Dy2Eu3Rh3 (P63/mcm)

The starting structure is that of Dy5Rh3 (P63/mcm), with the Dy on one of its sites replaced by Eu.

VASP relaxed the atoms and the lattice in PBE+U, with PBE PAW potentials (Rh_pv, Eu, Dy_3), a 520 eV cutoff, Gaussian smearing of 0.1 eV, U = 6 eV on Eu f and 4×4×4 k-points along the computed cell's own vectors. The spins are collinear and spin–orbit coupling is left out, so no moment has an orbital part. An atom's moment is the part within a sphere round it, so the atoms' moments needn't add up to the cell's. In a test, a search of spin orders like the one below ended with antiparallel spins for three in four known antiferromagnets, and with parallel ones for seven in eight ferromagnets.

Computing times, on virtual CPUs of a shared server
Method | k-points | Work | Runs | Total CPU time
PBE+U (VASP) | 4×4×4 | 1 cell of 16 atoms, relaxed | 4 | 33 h
A total includes any relaxation, mostly from another method's geometry, and further runs for band edges, spin states, other properties or references, whose cells and meshes can differ.

The 4f electrons of Dy are frozen in the core, as in Dy³⁺, so no computed moment includes theirs. By Hund's rules the free ion has 10 μB, from spin and orbit together, and a crystal's field can lower that. The PBE+U formation energy is against the pure elements, each relaxed by the same method, and has no fitted corrections. In a test on known compounds, such values lay typically 0.05 eV per atom from measured enthalpies, and over 0.18 in one case of ten. It doesn't show whether the crystal is stable against other compounds.

The crystal is hexagonal (P63/mcm). Its 16-atom cell in JSON:
{"lattice_angstrom": [[8.4398, 0.0, 0.0], [-4.2199, 7.309, 0.0], [0.0, 0.0, 6.6403]], "species": ["Rh", "Rh", "Rh", "Rh", "Rh", "Rh", "Eu", "Eu", "Eu", "Eu", "Eu", "Eu", "Dy", "Dy", "Dy", "Dy"], "fractional": [[0.4116, 0.4116, 0.75], [0.5884, 0.0, 0.75], [0.0, 0.5884, 0.75], [0.5884, 0.5884, 0.25], [0.4116, 0.0, 0.25], [0.0, 0.4116, 0.25], [0.7474, 0.7474, 0.75], [0.2526, 0.0, 0.75], [0.0, 0.2526, 0.75], [0.2526, 0.2526, 0.25], [0.7474, 0.0, 0.25], [0.0, 0.7474, 0.25], [0.6667, 0.3333, 0.0], [0.3333, 0.6667, 0.0], [0.3333, 0.6667, 0.5], [0.6667, 0.3333, 0.5]]}

Spin moments in μB, without the 4f electrons of Dy, in the same order of atoms:
PBE+U: −0.09 −0.09 −0.09 −0.09 −0.09 −0.09 6.75 6.75 6.75 6.75 6.75 6.75 0.02 0.02 0.02 0.02

Property | Method and value
Net spin moment of the 16-atom cell, without the 4f electrons of Dy | PBE+U gives 42.97 μB
Formation energy | PBE+U gives −0.446 eV/atom
Volume | PBE+U gives 25.60 Å³ per atom

In PBE+U the state given has parallel spins, and no gap or one of under 0.1 eV. Its spins started with sizes of 7 μB on Eu. The crystal was first relaxed from a start with parallel spins, and two other patterns of signs were then tried at that geometry. The first state is the one given. The nearest other had antiparallel spins that don't cancel, with a net moment of 28.59 μB for this cell, and lay 7 meV per atom of Eu above it. So small a difference leaves the true order open. The relaxation kept the symmetry of the atoms and their starting spins. Any distortions of under 0.02 Å were then averaged out.